Tetragonal MgNbOs2C4 from first principles

MgNbOs2C4 was derived from MgTiOs2C4 (P4mm; itself made from ScCoC2 by substitution) by replacing Ti by Nb.

How was it computed?
The geometry is from PBE (GPAW, 550 eV cutoff) under symmetry constraints. Values from the machine-learned potential PET-OMat-S follow a separate relaxation.

Computing times, on virtual CPUs of a shared server
Method | k-points | One run
PBE (GPAW) | 10×10×5 | 2.6 min on 2 CPUs
rSCAN (VASP) | 10×10×5 | not given
PET-OMat-S | n/a | under 1 s on 1 CPU
One run is the wall time to compute the 8-atom cell from scratch, at fixed geometry with those k-points, plus any analysis of its bands, orbitals and charges, which differs between methods.

A machine-learned potential finds that this structure, once disturbed, distorts and gains at least 30 meV per atom. The density of states is a broadened average over interpolated bands, and can be 20% or more from the value at the Fermi level itself. The formation energy's elemental references include diamond-cubic C.

Where are the atoms?
data_MgNbOs2C4
_symmetry_space_group_name_H-M 'P4mm'
_symmetry_Int_Tables_number 99
_cell_length_a 3.622
_cell_length_b 3.622
_cell_length_c 7.306
_cell_angle_alpha 90
_cell_angle_beta 90
_cell_angle_gamma 90
loop_
_atom_site_label
_atom_site_fract_x
_atom_site_fract_y
_atom_site_fract_z
C1 0 0 0.8451
C2 0.5 0.5 0.3445
C3 0.5 0.5 0.1469
C4 0 0 0.6465
Mg1 0.5 0.5 0.64
Nb1 0 0 0.3868
Os1 0 0.5 0.9951

What is known of its stability?
At 0 K, PET-OMat-S finds a vibration that is very soft or unstable. In PBE it is unstable against its elements.

What does the calculation predict?
Formation energy (eV/atom): PBE gives 0.452, PET-OMat-S gives 0.502
Volume per atom (Å³): PBE gives 11.98, PET-OMat-S gives 12.04
Density of states at E_F (states/eV per atom): PBE gives 0.31

It has no band gap in PBE, and the states at the Fermi level are mainly Os d.